Relaxed structures: Mn3Ni

In Mn3Ni, one Ni atom in 8 was replaced by Al or Co. All runs used one cell of 32 atoms, in which the atoms and the lattice relaxed.

Mn3Ni (Fmmm), spin-polarized, relaxed in PBEsol (doubtful):
{"group": "Fmmm", "cell": {"a": 4.949, "b": 4.95, "c": 13.842}, "sites": [["Mn", "8e", 0.25, 0.25, 0], ["Mn", "8f", 0.25, 0.25, 0.25], ["Mn", "8i", 0, 0, 0.127], ["Ni", "8i", 0, 0, 0.377]]}

Mn3Ni (started in Fmmm), spin-polarized, relaxed in r2SCAN (doubtful):
{"group": "C2/m", "cell": {"a": 5.286, "b": 5.287, "c": 7.833, "beta": 109.71}, "sites": [["Mn", "4e", 0.25, 0.25, 0], ["Mn", "4h", 0, 0.25, 0.5], ["Mn", "4i", 0.1248, 0, 0.2497], ["Ni", "4i", 0.1231, 0.5, 0.2463]]}

Al substituting for Ni in Mn3Ni (Fmmm), 1 in 8, spin-polarized, relaxed in PBEsol (doubtful):
32
Lattice="-7.0318 0.0004 0.0007 -0.0004 7.0318 -0.0007 1.7586 1.7586 -6.9575" pbc="T T T"
Mn -3.52 1.771 -6.951
Mn -5.261 3.512 -6.951
Mn 0.005 1.795 -6.935
Mn -1.77 3.515 -6.949
Mn 0 5.238 -6.933
Mn -3.517 5.262 -6.949
Mn -5.238 7.037 -6.935
Mn -1.794 7.032 -6.933
Ni 0.004 7.036 -5.267
Mn -5.27 1.762 -5.19
Mn -1.761 1.762 -5.206
Ni -3.52 3.512 -5.238
Ni 0.005 3.511 -5.236
Mn -5.27 5.271 -5.206
Mn -1.762 5.271 -5.159
Ni -3.521 7.037 -5.236
Mn -3.528 1.759 -3.471
Mn 0.012 1.757 -3.485
Mn -5.273 3.505 -3.471
Mn -1.758 3.47 -3.504
Mn -3.562 5.274 -3.504
Mn 0.046 5.277 -3.517
Mn -5.275 7.045 -3.485
Mn -1.756 7.078 -3.517
Mn -3.558 3.474 -1.759
Mn 0.044 3.472 -1.758
Mn -3.56 7.076 -1.758
Mn 0.044 7.076 -1.765
Ni -5.274 1.759 -1.715
Ni -1.758 1.758 -1.71
Ni -5.275 5.275 -1.71
Al -1.756 5.276 -1.745

Al substituting for Ni in Mn3Ni (Fmmm), 1 in 8, spin-polarized, relaxed in r2SCAN (doubtful):
32
Lattice="-7.653 -0.0056 0.0013 0.0056 7.653 -0.0013 1.916 1.916 -7.3273" pbc="T T T"
Mn -3.824 1.906 -7.292
Mn 0.005 1.926 -7.26
Mn -5.741 3.823 -7.292
Mn -1.904 3.829 -7.291
Mn -3.819 5.743 -7.291
Mn 0.001 5.732 -7.262
Mn -1.915 7.649 -7.262
Mn -5.721 7.653 -7.26
Mn -5.735 1.913 -5.517
Mn -1.912 1.912 -5.532
Mn -5.735 5.735 -5.532
Mn -1.909 5.739 -5.509
Ni -3.826 3.822 -5.444
Ni 0.006 3.825 -5.421
Ni -3.823 7.654 -5.421
Ni 0.01 7.657 -5.445
Mn -3.818 1.915 -3.704
Mn -0.003 1.912 -3.702
Mn -5.733 3.829 -3.704
Mn -1.914 3.824 -3.724
Mn -3.823 5.733 -3.724
Mn 0.003 5.744 -3.722
Mn -5.735 7.645 -3.702
Mn -1.904 7.651 -3.722
Ni -5.737 1.911 -1.861
Ni -1.911 1.911 -1.866
Mn -3.826 3.821 -1.851
Mn 0.017 3.816 -1.852
Ni -5.736 5.737 -1.866
Mn -3.832 7.664 -1.852
Al -1.909 5.738 -1.81
Mn 0.006 7.653 -1.848

Co substituting for Ni in Mn3Ni (Fmmm), 1 in 8, spin-polarized, relaxed in PBEsol (doubtful):
32
Lattice="-6.9905 0.0008 0.0005 -0.0008 6.9905 -0.0005 1.7479 1.7479 -6.9185" pbc="T T T"
Mn -3.497 1.749 -6.916
Mn -5.242 3.495 -6.916
Mn -5.243 1.748 -5.16
Mn -1.748 1.748 -5.172
Ni -3.493 3.498 -5.211
Ni -0.002 3.498 -5.211
Mn -5.244 5.244 -5.172
Mn -1.748 5.243 -5.174
Ni -3.493 6.989 -5.211
Ni -0.003 6.989 -5.212
Mn -3.489 1.747 -3.46
Mn -0.006 1.748 -3.461
Mn -5.245 3.502 -3.46
Mn -0.017 5.243 -3.45
Mn -5.243 6.985 -3.461
Mn -1.748 6.974 -3.45
Mn -1.746 3.513 -3.45
Mn -3.479 5.245 -3.45
Mn -3.494 3.498 -1.756
Mn -0.002 3.497 -1.751
Mn -3.494 6.989 -1.751
Mn -0.002 6.989 -1.754
Ni -5.243 1.748 -1.706
Ni -1.747 1.748 -1.706
Ni -5.244 5.244 -1.706
Co -1.748 5.243 -1.705
Mn -3.496 1.746 -0.001
Mn -5.245 3.495 -0.001
Mn -1.746 3.498 -0.008
Mn -3.493 5.245 -0.008
Mn -0.004 5.244 -0.006
Mn -1.747 6.988 -0.006

Co substituting for Ni in Mn3Ni (Fmmm), 1 in 8, spin-polarized, relaxed in r2SCAN (doubtful):
32
Lattice="-7.5095 0.0004 -0.0015 -0.0004 7.5095 0.0015 1.8758 1.8758 -7.3042" pbc="T T T"
Mn -3.753 1.877 -7.303
Mn -5.633 3.757 -7.303
Mn -1.88 3.754 -7.302
Mn -3.756 5.63 -7.302
Mn -5.638 1.872 -5.483
Mn -1.874 1.871 -5.475
Ni -3.755 3.755 -5.502
Ni -0.002 3.755 -5.504
Mn -5.639 5.636 -5.475
Mn -1.873 5.637 -5.478
Ni -3.755 7.508 -5.504
Ni -0.002 7.508 -5.52
Mn -3.755 1.877 -3.658
Mn -0.002 1.877 -3.654
Mn -5.633 3.755 -3.658
Mn -5.633 7.508 -3.654
Mn -1.878 3.764 -3.633
Mn -3.746 5.632 -3.633
Mn -0.011 5.631 -3.629
Mn -1.879 7.499 -3.629
Ni -5.632 1.878 -1.799
Ni -1.879 1.878 -1.8
Mn -3.772 3.738 -1.825
Mn 0.016 3.737 -1.829
Ni -5.632 5.631 -1.8
Co -1.879 5.631 -1.782
Mn -3.773 7.526 -1.829
Mn 0.016 7.526 -1.829
Mn -1.878 3.757 -0.019
Mn -3.753 5.632 -0.019
Mn -0.002 5.629 -0.018
Mn -1.881 7.508 -0.018
